Relaxed structures: HfNiGe

Biaxial strain was applied to HfNiGe in the (001) plane. Positive strain is tensile. Indices refer to the conventional cell of the ordered crystal (F-43m). The atoms and the rest of the lattice relaxed, so that the only stress is the imposed one.

HfNiGe (F-43m), relaxed in WC (GPAW):
{"group": "F-43m", "cell": {"a": 5.804}, "sites": [["Ge", "4b", 0, 0, 0.5], ["Hf", "4a", 0, 0, 0], ["Ni", "4c", 0.25, 0.25, 0.25]]}

HfNiGe (F-43m), -1.2% biaxial strain in the (001) plane, relaxed in PBEsol (VASP):
{"group": "I-4m2", "cell": {"a": 4.04, "c": 5.837}, "sites": [["Ge", "2b", 0, 0, 0.5], ["Hf", "2a", 0, 0, 0], ["Ni", "2c", 0, 0.5, 0.25]]}

HfNiGe (F-43m), -1.2% biaxial strain in the (001) plane, relaxed in WC (GPAW):
{"group": "I-4m2", "cell": {"a": 4.055, "c": 5.858}, "sites": [["Ge", "2b", 0, 0, 0.5], ["Hf", "2a", 0, 0, 0], ["Ni", "2c", 0, 0.5, 0.25]]}

HfNiGe (F-43m), -1.2% biaxial strain in the (001) plane, relaxed in r2SCAN (GPAW):
{"group": "I-4m2", "cell": {"a": 4.066, "c": 5.873}, "sites": [["Ge", "2b", 0, 0, 0.5], ["Hf", "2a", 0, 0, 0], ["Ni", "2c", 0, 0.5, 0.25]]}

HfNiGe (F-43m), -1.2% biaxial strain in the (001) plane, relaxed in PBE (CP2K):
{"group": "I-4m2", "cell": {"a": 4.095, "c": 5.915}, "sites": [["Ge", "2b", 0, 0, 0.5], ["Hf", "2a", 0, 0, 0], ["Ni", "2c", 0, 0.5, 0.25]]}

HfNiGe (F-43m), -2.4% biaxial strain in the (001) plane, relaxed in PBEsol (VASP):
{"group": "I-4m2", "cell": {"a": 3.991, "c": 5.895}, "sites": [["Ge", "2b", 0, 0, 0.5], ["Hf", "2a", 0, 0, 0], ["Ni", "2c", 0, 0.5, 0.25]]}

HfNiGe (F-43m), -2.4% biaxial strain in the (001) plane, relaxed in WC (GPAW):
{"group": "I-4m2", "cell": {"a": 4.005, "c": 5.917}, "sites": [["Ge", "2b", 0, 0, 0.5], ["Hf", "2a", 0, 0, 0], ["Ni", "2c", 0, 0.5, 0.25]]}

HfNiGe (F-43m), -2.4% biaxial strain in the (001) plane, relaxed in r2SCAN (GPAW):
{"group": "I-4m2", "cell": {"a": 4.017, "c": 5.93}, "sites": [["Ge", "2b", 0, 0, 0.5], ["Hf", "2a", 0, 0, 0], ["Ni", "2c", 0, 0.5, 0.25]]}

HfNiGe (F-43m), -2.4% biaxial strain in the (001) plane, relaxed in PBE (CP2K):
{"group": "I-4m2", "cell": {"a": 4.045, "c": 5.973}, "sites": [["Ge", "2b", 0, 0, 0.5], ["Hf", "2a", 0, 0, 0], ["Ni", "2c", 0, 0.5, 0.25]]}

HfNiGe (F-43m), -3.6% biaxial strain in the (001) plane, relaxed in PBEsol (VASP):
{"group": "I-4m2", "cell": {"a": 3.942, "c": 5.958}, "sites": [["Ge", "2b", 0, 0, 0.5], ["Hf", "2a", 0, 0, 0], ["Ni", "2c", 0, 0.5, 0.25]]}

HfNiGe (F-43m), -3.6% biaxial strain in the (001) plane, relaxed in WC (GPAW):
{"group": "I-4m2", "cell": {"a": 3.956, "c": 5.981}, "sites": [["Ge", "2b", 0, 0, 0.5], ["Hf", "2a", 0, 0, 0], ["Ni", "2c", 0, 0.5, 0.25]]}

HfNiGe (F-43m), -3.6% biaxial strain in the (001) plane, relaxed in r2SCAN (GPAW):
{"group": "I-4m2", "cell": {"a": 3.968, "c": 5.991}, "sites": [["Ge", "2b", 0, 0, 0.5], ["Hf", "2a", 0, 0, 0], ["Ni", "2c", 0, 0.5, 0.25]]}

HfNiGe (F-43m), -3.6% biaxial strain in the (001) plane, relaxed in PBE (CP2K):
{"group": "I-4m2", "cell": {"a": 3.995, "c": 6.037}, "sites": [["Ge", "2b", 0, 0, 0.5], ["Hf", "2a", 0, 0, 0], ["Ni", "2c", 0, 0.5, 0.25]]}

HfNiGe (F-43m), -3.6% biaxial strain in the (001) plane, other dimensions held, relaxed in PBEsol (VASP):
{"group": "I-4m2", "cell": {"a": 3.942, "c": 5.783}, "sites": [["Ge", "2b", 0, 0, 0.5], ["Hf", "2a", 0, 0, 0], ["Ni", "2c", 0, 0.5, 0.25]]}

HfNiGe (F-43m), -3.6% biaxial strain in the (001) plane, other dimensions held, relaxed in WC (GPAW):
{"group": "I-4m2", "cell": {"a": 3.956, "c": 5.804}, "sites": [["Ge", "2b", 0, 0, 0.5], ["Hf", "2a", 0, 0, 0], ["Ni", "2c", 0, 0.5, 0.25]]}

HfNiGe (F-43m), -3.6% biaxial strain in the (001) plane, other dimensions held, relaxed in r2SCAN (GPAW):
{"group": "I-4m2", "cell": {"a": 3.968, "c": 5.821}, "sites": [["Ge", "2b", 0, 0, 0.5], ["Hf", "2a", 0, 0, 0], ["Ni", "2c", 0, 0.5, 0.25]]}

HfNiGe (F-43m), -3.6% biaxial strain in the (001) plane, other dimensions held, relaxed in PBE (CP2K):
{"group": "I-4m2", "cell": {"a": 3.995, "c": 5.861}, "sites": [["Ge", "2b", 0, 0, 0.5], ["Hf", "2a", 0, 0, 0], ["Ni", "2c", 0, 0.5, 0.25]]}
